Relaxed structures: Ca2Al2O5

In Ca2Al2O5, one Ca atom in 8 was replaced by Zn, Er or Pt. All runs used one cell of 36 atoms, in which the atoms and the lattice relaxed.

Zn substituting for Ca in Ca2Al2O5 (Ima2), 1 in 8, relaxed in HSE06:
36
Lattice="-0.0116 5.3708 -5.2139 -0.0347 -5.3941 -5.238 -7.1396 2.6701 -2.6387" pbc="T T T"
O -3.614 0.72 -11.093
O -5.177 2.959 -10.733
Al -7.07 2.663 -10.525
Al -3.673 2.284 -10.211
O -7.095 1.281 -9.289
O -3.833 2.041 -8.416
O -5.179 -0.37 -8.057
O -2.137 -0.26 -8.069
Ca -5.646 -2.597 -7.915
Ca -1.603 -2.531 -7.868
Al -7.1 -0.016 -7.941
Ca -1.597 2.748 -7.886
O -5.093 4.896 -7.932
Al -3.687 0.417 -7.661
Zn -5.498 2.933 -7.488
O -6.869 1.394 -6.686
O -0.176 1.314 -6.596
O -6.997 6.69 -6.635
O -3.588 0.688 -5.9
O -5.074 3.005 -5.415
O -2.008 2.959 -5.352
Ca -5.614 -0.181 -5.25
Ca -1.477 -0.151 -5.292
Al -0.047 2.651 -5.29
Ca -5.631 5.23 -5.269
O -2.076 -2.396 -5.244
Ca -1.542 5.251 -5.194
Al -3.556 2.233 -5.04
O -0.158 -3.991 -3.973
O -6.96 1.297 -4.03
O -0.162 1.351 -3.957
O -3.593 1.869 -3.293
O -1.99 -0.354 -2.728
Al -0.066 -0.017 -2.663
Al -3.554 0.338 -2.391
O -0.174 1.31 -1.353

Zn substituting for Ca in Ca2Al2O5 (Ima2), 1 in 8, relaxed in PBEsol:
36
Lattice="-0.0115 5.3737 -5.2175 -0.0364 -5.3929 -5.2374 -7.103 2.6703 -2.6417" pbc="T T T"
O -3.595 0.715 -11.089
O -5.153 2.974 -10.751
Al -7.066 2.666 -10.533
Al -3.648 2.295 -10.216
O -7.062 1.281 -9.297
O -0.179 1.393 -9.184
O -3.81 2.055 -8.411
O -5.153 -0.379 -8.076
O -2.096 -0.257 -8.075
Ca -5.62 -2.589 -7.909
Ca -1.595 -2.534 -7.88
Al -7.091 -0.014 -7.947
Ca -1.592 2.755 -7.869
O -5.088 4.883 -7.938
Al -3.661 0.414 -7.666
Zn -5.476 2.915 -7.507
O -6.809 1.405 -6.701
O -0.187 1.315 -6.594
O -6.953 6.695 -6.643
O -3.568 0.679 -5.896
O -5.077 3.014 -5.409
O -2.002 2.979 -5.363
Ca -5.59 -0.188 -5.265
Ca -1.464 -0.142 -5.28
Al -0.024 2.651 -5.291
Ca -5.604 5.238 -5.265
O -2.043 -2.386 -5.242
Ca -1.53 5.247 -5.209
Al -3.548 2.24 -5.042
O -6.912 1.293 -4.035
O -0.182 1.365 -3.947
O -3.58 1.874 -3.286
O -1.973 -0.37 -2.739
Al -0.04 -0.012 -2.663
Al -3.54 0.329 -2.393
O -0.187 1.308 -1.347

Zn substituting for Ca in Ca2Al2O5 (Ima2), 1 in 8, relaxed in r2SCAN:
36
Lattice="-0.0111 5.3683 -5.2131 -0.0353 -5.3899 -5.2355 -7.1387 2.6682 -2.6383" pbc="T T T"
O -3.613 0.72 -11.09
O -5.178 2.957 -10.731
Al -7.076 2.663 -10.522
Al -3.672 2.287 -10.208
O -7.091 1.284 -9.283
O -3.836 2.043 -8.412
O -5.176 -0.371 -8.056
O -2.125 -0.251 -8.063
Ca -5.644 -2.598 -7.912
Ca -1.605 -2.533 -7.865
Al -7.1 -0.015 -7.939
Ca -1.599 2.745 -7.881
O -5.095 4.886 -7.93
Al -3.684 0.416 -7.659
Zn -5.508 2.922 -7.503
O -6.862 1.394 -6.685
O -0.175 1.314 -6.591
O -6.996 6.686 -6.632
O -3.587 0.689 -5.898
O -5.087 3 -5.408
O -2.01 2.961 -5.352
Ca -5.611 -0.179 -5.25
Ca -1.481 -0.146 -5.285
Al -0.045 2.65 -5.288
Ca -5.629 5.231 -5.27
O -2.071 -2.395 -5.241
Ca -1.54 5.253 -5.2
Al -3.561 2.237 -5.039
O -0.157 -3.986 -3.97
O -6.959 1.296 -4.027
O -0.166 1.354 -3.954
O -3.594 1.865 -3.293
O -1.985 -0.354 -2.729
Al -0.054 -0.015 -2.662
Al -3.553 0.332 -2.392
O -0.174 1.312 -1.351

Zn substituting for Ca in Ca2Al2O5 (Ima2), 1 in 8, relaxed in r2SCAN0:
36
Lattice="-0.0108 5.3402 -5.1828 -0.035 -5.3617 -5.2051 -7.1073 2.6541 -2.6228" pbc="T T T"
O -3.596 0.718 -11.025
O -5.153 2.938 -10.667
Al -7.042 2.648 -10.461
Al -3.655 2.273 -10.147
O -7.057 1.28 -9.226
O -3.823 2.033 -8.362
O -5.152 -0.365 -8.006
O -2.119 -0.246 -8.013
Ca -5.62 -2.584 -7.867
Al -7.07 -0.014 -7.892
O -5.073 4.868 -7.881
Ca -1.596 -2.523 -7.82
Ca -1.589 2.73 -7.836
Al -3.668 0.417 -7.614
Zn -5.495 2.909 -7.465
O -0.165 1.305 -6.551
O -6.84 1.384 -6.644
O -6.966 6.649 -6.592
O -3.572 0.687 -5.865
O -5.061 2.98 -5.383
Ca -1.478 -0.144 -5.256
Al -0.04 2.637 -5.257
O -2.001 2.939 -5.319
O -2.062 -2.388 -5.209
Ca -5.587 -0.177 -5.221
Ca -5.604 5.203 -5.238
Ca -1.53 5.225 -5.17
Al -3.545 2.225 -5.011
O -6.932 1.29 -4.003
O -0.154 -3.969 -3.949
O -0.157 1.342 -3.935
O -3.578 1.855 -3.275
O -1.978 -0.346 -2.711
Al -0.056 -0.016 -2.648
Al -3.54 0.333 -2.378
O -0.17 1.307 -1.346

Pt substituting for Ca in Ca2Al2O5 (Ima2), 1 in 8, relaxed in HSE06:
36
Lattice="-0.008 5.3838 -5.2836 -0.0763 -5.3719 -5.2716 -7.1863 2.6465 -2.6998" pbc="T T T"
O -3.678 0.711 -11.269
O -5.342 2.9 -10.899
Al -7.229 2.671 -10.654
Ca -1.627 -0.031 -10.516
Al -3.811 2.295 -10.375
O -7.219 1.266 -9.413
O -3.905 2.005 -8.584
O -4.808 4.754 -8.319
O -5.198 -0.401 -8.157
O -2.17 -0.191 -8.144
Al -7.02 -0.017 -8.068
Ca -1.687 2.781 -8.077
Ca -5.709 -2.654 -7.981
Ca -1.707 -2.465 -7.821
Al -3.747 0.444 -7.715
Pt -5.547 2.983 -7.694
O -6.745 1.416 -6.812
O -7.105 3.979 -6.825
O -7.115 6.636 -6.756
O -0.377 1.405 -6.724
O -3.65 0.726 -5.959
Al -0.304 2.71 -5.394
O -2.132 3.011 -5.354
Ca -5.655 5.196 -5.378
O -2.268 -2.311 -5.311
Ca -1.496 -0.148 -5.316
Al -7.117 2.623 -5.32
Ca -5.657 -0.236 -5.247
Al -3.665 2.237 -5.031
O -5.242 2.945 -5.012
O -7.087 1.243 -4.072
O -0.198 -3.925 -4.035
O -3.547 1.842 -3.284
O -1.841 -0.301 -2.831
Al -3.439 0.295 -2.466
O -0.221 1.371 -1.387

Pt substituting for Ca in Ca2Al2O5 (Ima2), 1 in 8, relaxed in PBEsol:
36
Lattice="-0.0115 5.4319 -5.3256 -0.0608 -5.376 -5.2689 -7.065 2.6825 -2.7136" pbc="T T T"
O -3.595 0.767 -11.296
O -5.171 3.035 -10.965
Al -7.07 2.74 -10.699
Al -3.668 2.365 -10.422
O -7.103 1.329 -9.467
O -3.826 2.075 -8.625
O -4.887 4.889 -8.347
O -5.17 -0.34 -8.193
O -2.137 -0.186 -8.207
Al -7.071 0.021 -8.094
Ca -5.593 -2.573 -7.994
Ca -1.629 -2.438 -7.983
Ca -1.657 2.817 -8.047
Al -3.702 0.487 -7.763
Pt -5.456 3.04 -7.708
O -0.341 1.431 -6.754
O -6.629 1.467 -6.829
O -7 4.03 -6.823
O -6.916 6.71 -6.799
O -3.571 0.754 -5.994
Al -0.148 2.732 -5.43
Ca -5.57 -0.187 -5.333
Ca -1.449 -0.103 -5.339
Al -7.022 2.667 -5.342
O -2.034 3.025 -5.333
Ca -5.544 5.248 -5.334
Ca -1.526 5.328 -5.282
O -2.067 -2.332 -5.25
Al -3.594 2.272 -5.061
O -5.156 3.019 -5.017
O -6.963 1.285 -4.096
O -0.202 -3.957 -4.016
O -3.501 1.863 -3.3
O -1.86 -0.345 -2.865
Al -3.428 0.315 -2.466
O -0.298 1.369 -1.409

Pt substituting for Ca in Ca2Al2O5 (Ima2), 1 in 8, relaxed in r2SCAN:
36
Lattice="-0.0057 5.3914 -5.2945 -0.0712 -5.3655 -5.2682 -7.1747 2.6522 -2.7003" pbc="T T T"
O -3.664 0.726 -11.278
O -5.311 2.927 -10.906
Al -7.202 2.688 -10.657
Ca -1.619 -0.022 -10.523
Al -3.78 2.313 -10.388
O -7.202 1.284 -9.417
O -3.883 2.015 -8.599
O -4.817 4.782 -8.343
O -5.202 -0.382 -8.156
O -2.162 -0.187 -8.151
Al -7.042 -0.007 -8.068
Ca -1.681 2.789 -8.074
Ca -5.695 -2.639 -7.977
Ca -1.686 -2.46 -7.856
Al -3.74 0.451 -7.723
Pt -5.532 2.995 -7.699
O -6.747 1.421 -6.804
O -7.099 3.993 -6.818
O -7.086 6.646 -6.762
O -0.365 1.413 -6.727
O -3.638 0.736 -5.967
Al -0.281 2.717 -5.401
Ca -5.636 5.206 -5.368
O -2.221 -2.32 -5.298
Ca -5.649 -0.217 -5.265
Ca -1.492 -0.134 -5.321
Al -7.113 2.632 -5.32
O -2.117 3.015 -5.346
Al -3.659 2.248 -5.036
O -5.239 2.951 -5.01
O -7.082 1.254 -4.07
O -0.195 -3.93 -4.026
O -3.545 1.848 -3.287
O -1.844 -0.299 -2.835
Al -3.439 0.301 -2.467
O -0.233 1.371 -1.389

Pt substituting for Ca in Ca2Al2O5 (Ima2), 1 in 8, relaxed in r2SCAN0:
36
Lattice="-0.0075 5.3603 -5.2615 -0.0725 -5.3378 -5.2386 -7.1462 2.637 -2.6857" pbc="T T T"
O -3.653 0.721 -11.212
O -5.297 2.9 -10.838
Al -7.182 2.67 -10.598
Ca -1.613 -0.023 -10.466
Al -3.773 2.295 -10.322
O -7.175 1.275 -9.362
O -3.879 2 -8.545
O -4.796 4.746 -8.281
O -5.177 -0.381 -8.107
O -2.152 -0.184 -8.1
Al -7.006 -0.007 -8.021
Ca -1.674 2.774 -8.03
Ca -5.677 -2.627 -7.933
Ca -1.679 -2.456 -7.807
Al -3.722 0.446 -7.679
Pt -5.519 2.974 -7.657
O -6.722 1.412 -6.769
O -7.072 3.969 -6.783
O -0.362 1.404 -6.687
O -7.064 6.608 -6.724
O -3.626 0.735 -5.934
Al -0.285 2.7 -5.368
O -2.222 -2.31 -5.266
Ca -1.491 -0.135 -5.29
Al -7.083 2.618 -5.294
O -2.111 2.994 -5.318
Ca -5.618 5.182 -5.339
Ca -5.628 -0.218 -5.235
Al -3.644 2.234 -5.003
O -5.214 2.932 -4.992
O -0.192 -3.91 -4.006
O -7.054 1.247 -4.048
O -3.532 1.837 -3.268
O -1.838 -0.291 -2.814
Al -3.428 0.299 -2.453
O -0.222 1.364 -1.38
